Relaxed structures: Sn13C

Hydrostatic pressure was applied to Sn13C. The atoms and the lattice relaxed at each pressure.

Sn13C (I-4m2), at 1 GPa, relaxed in r2SCAN (VASP):
{"group": "I-4m2", "cell": {"a": 4.456, "c": 44.491}, "sites": [["C", "2c", 0, 0.5, 0.25], ["Sn", "2b", 0, 0, 0.5], ["Sn", "4e", 0, 0, 0.0759], ["Sn", "4e", 0, 0, 0.2277], ["Sn", "4e", 0, 0, 0.3482], ["Sn", "4f", 0, 0.5, 0.1136], ["Sn", "4f", 0, 0.5, 0.5379], ["Sn", "4f", 0, 0.5, 0.6892]]}

Sn13C (I-4m2), at 1 GPa, relaxed in PBEsol (VASP):
{"group": "I-4m2", "cell": {"a": 4.436, "c": 44.116}, "sites": [["C", "2c", 0, 0.5, 0.25], ["Sn", "2b", 0, 0, 0.5], ["Sn", "4e", 0, 0, 0.0762], ["Sn", "4e", 0, 0, 0.2287], ["Sn", "4e", 0, 0, 0.3474], ["Sn", "4f", 0, 0.5, 0.1142], ["Sn", "4f", 0, 0.5, 0.538], ["Sn", "4f", 0, 0.5, 0.6901]]}

Sn13C (I-4m2), at 2 GPa, relaxed in r2SCAN (VASP):
{"group": "I-4m2", "cell": {"a": 4.429, "c": 44.211}, "sites": [["C", "2c", 0, 0.5, 0.25], ["Sn", "2b", 0, 0, 0.5], ["Sn", "4e", 0, 0, 0.0759], ["Sn", "4e", 0, 0, 0.2278], ["Sn", "4e", 0, 0, 0.348], ["Sn", "4f", 0, 0.5, 0.1137], ["Sn", "4f", 0, 0.5, 0.5379], ["Sn", "4f", 0, 0.5, 0.6894]]}

Sn13C (I-4m2), at 2 GPa, relaxed in PBEsol (VASP):
{"group": "I-4m2", "cell": {"a": 4.41, "c": 43.834}, "sites": [["C", "2c", 0, 0.5, 0.25], ["Sn", "2b", 0, 0, 0.5], ["Sn", "4e", 0, 0, 0.0763], ["Sn", "4e", 0, 0, 0.2289], ["Sn", "4e", 0, 0, 0.3473], ["Sn", "4f", 0, 0.5, 0.1143], ["Sn", "4f", 0, 0.5, 0.5381], ["Sn", "4f", 0, 0.5, 0.6903]]}

Sn13C (I-4m2), at 4 GPa, relaxed in r2SCAN (VASP):
{"group": "I-4m2", "cell": {"a": 4.382, "c": 43.71}, "sites": [["C", "2c", 0, 0.5, 0.25], ["Sn", "2b", 0, 0, 0.5], ["Sn", "4e", 0, 0, 0.0761], ["Sn", "4e", 0, 0, 0.2282], ["Sn", "4e", 0, 0, 0.3478], ["Sn", "4f", 0, 0.5, 0.1139], ["Sn", "4f", 0, 0.5, 0.538], ["Sn", "4f", 0, 0.5, 0.6897]]}

Sn13C (I-4m2), at 4 GPa, relaxed in PBEsol (VASP):
{"group": "I-4m2", "cell": {"a": 4.362, "c": 43.34}, "sites": [["C", "2c", 0, 0.5, 0.25], ["Sn", "2b", 0, 0, 0.5], ["Sn", "4e", 0, 0, 0.0764], ["Sn", "4e", 0, 0, 0.2292], ["Sn", "4e", 0, 0, 0.3472], ["Sn", "4f", 0, 0.5, 0.1144], ["Sn", "4f", 0, 0.5, 0.5381], ["Sn", "4f", 0, 0.5, 0.6904]]}
